Relaxed structures: MgZrRuIn

A uniaxial stress strained MgZrRuIn along [110]. Positive strain is tensile. The atoms and the rest of the lattice relaxed, so that the only stress is the imposed one.

MgZrRuIn (P4mm), -1.5% uniaxial strain along [110], relaxed in PBEsol (VASP):
{"group": "Cmm2", "cell": {"a": 4.557, "b": 4.629, "c": 7.09}, "sites": [["In", "2a", 0, 0, 0.5066], ["Mg", "2b", 0, 0.5, 0.7834], ["Ru", "2a", 0, 0, 0.0049], ["Zr", "2b", 0, 0.5, 0.2051]]}

MgZrRuIn (P4mm), +1.5% uniaxial strain along [110], relaxed in PBEsol (VASP):
{"group": "Cmm2", "cell": {"a": 4.625, "b": 4.696, "c": 6.932}, "sites": [["In", "2a", 0, 0, 0.4932], ["Mg", "2b", 0, 0.5, 0.2198], ["Ru", "2a", 0, 0, 0.9937], ["Zr", "2b", 0, 0.5, 0.7933]]}

MgZrRuIn (P4mm), +3% uniaxial strain along [110], relaxed in PBEsol (VASP):
{"group": "Cmm2", "cell": {"a": 4.626, "b": 4.765, "c": 6.854}, "sites": [["In", "2a", 0, 0, 0.4931], ["Mg", "2b", 0, 0.5, 0.2216], ["Ru", "2a", 0, 0, 0.9929], ["Zr", "2b", 0, 0.5, 0.7924]]}

MgZrRuIn (P4mm), +3% uniaxial strain along [110], other dimensions held, relaxed in PBEsol (VASP):
{"group": "Cmm2", "cell": {"a": 4.627, "b": 4.765, "c": 7.008}, "sites": [["In", "2a", 0, 0, 0.4959], ["Mg", "2b", 0, 0.5, 0.2184], ["Ru", "2a", 0, 0, 0.9911], ["Zr", "2b", 0, 0.5, 0.7945]]}
